Relaxed structures: MgInBi

One point defect at a time was put into MgInBi: In-on-Mg antisite; In vacancy; Mg interstitial. The perfect cell has 24 atoms. Its lattice was held, and the atoms relaxed.

A neutral In-on-Mg antisite in MgInBi (F-43m), 24-atom cell, relaxed in r2SCAN (VASP):
{"group": "F-43m", "cell": {"a": 14.114}, "sites": [["Bi", "16e", 0.1248, 0.1248, 0.3752], ["Bi", "16e", 0.1274, 0.1274, 0.8726], ["In", "4a", 0, 0, 0], ["In", "16e", 0.1247, 0.1247, 0.6247], ["In", "16e", 0.1272, 0.1272, 0.1272], ["Mg", "4b", 0, 0, 0.5], ["Mg", "24g", 0.0001, 0.25, 0.25]]}

A neutral In-on-Mg antisite in MgInBi (F-43m), 24-atom cell, relaxed in PBEsol (VASP):
{"group": "F-43m", "cell": {"a": 14.012}, "sites": [["Bi", "16e", 0.1248, 0.1248, 0.3752], ["Bi", "16e", 0.1271, 0.1271, 0.8729], ["In", "4a", 0, 0, 0], ["In", "16e", 0.1244, 0.1244, 0.6244], ["In", "16e", 0.1269, 0.1269, 0.1269], ["Mg", "4b", 0, 0, 0.5], ["Mg", "24g", 0, 0.25, 0.25]]}

A neutral In vacancy in MgInBi (F-43m), 24-atom cell, relaxed in r2SCAN (VASP):
{"group": "F-43m", "cell": {"a": 14.114}, "sites": [["Bi", "4a", 0, 0, 0], ["Bi", "4b", 0, 0, 0.5], ["Bi", "24g", 0.0016, 0.25, 0.25], ["In", "4c", 0.25, 0.25, 0.25], ["In", "24f", 0, 0, 0.2578], ["Mg", "16e", 0.1226, 0.1226, 0.1226], ["Mg", "16e", 0.1364, 0.1364, 0.6364]]}

A neutral In vacancy in MgInBi (F-43m), 24-atom cell, relaxed in PBEsol (VASP):
{"group": "F-43m", "cell": {"a": 14.012}, "sites": [["Bi", "4a", 0, 0, 0], ["Bi", "4b", 0, 0, 0.5], ["Bi", "24g", 0.0035, 0.25, 0.25], ["In", "4c", 0.25, 0.25, 0.25], ["In", "24f", 0, 0, 0.2607], ["Mg", "16e", 0.1217, 0.1217, 0.1217], ["Mg", "16e", 0.1399, 0.1399, 0.6399]]}

A neutral Mg interstitial in MgInBi (F-43m), 24-atom cell, spin-polarized, relaxed in r2SCAN (VASP):
{"group": "F-43m", "cell": {"a": 14.114}, "sites": [["Bi", "16e", 0.1239, 0.1239, 0.8761], ["Bi", "16e", 0.1258, 0.1258, 0.3742], ["In", "16e", 0.1203, 0.1203, 0.6203], ["In", "16e", 0.1271, 0.1271, 0.1271], ["Mg", "4a", 0, 0, 0], ["Mg", "4b", 0, 0, 0.5], ["Mg", "4d", 0.25, 0.25, 0.75], ["Mg", "24g", 0.0019, 0.25, 0.75]]}

A neutral Mg interstitial in MgInBi (F-43m), 24-atom cell, spin-polarized, relaxed in PBEsol (VASP):
{"group": "F-43m", "cell": {"a": 14.012}, "sites": [["Bi", "16e", 0.1234, 0.1234, 0.8766], ["Bi", "16e", 0.1257, 0.1257, 0.3743], ["In", "16e", 0.1204, 0.1204, 0.6204], ["In", "16e", 0.1267, 0.1267, 0.1267], ["Mg", "4a", 0, 0, 0], ["Mg", "4b", 0, 0, 0.5], ["Mg", "4d", 0.25, 0.25, 0.75], ["Mg", "24g", 0.0018, 0.25, 0.75]]}
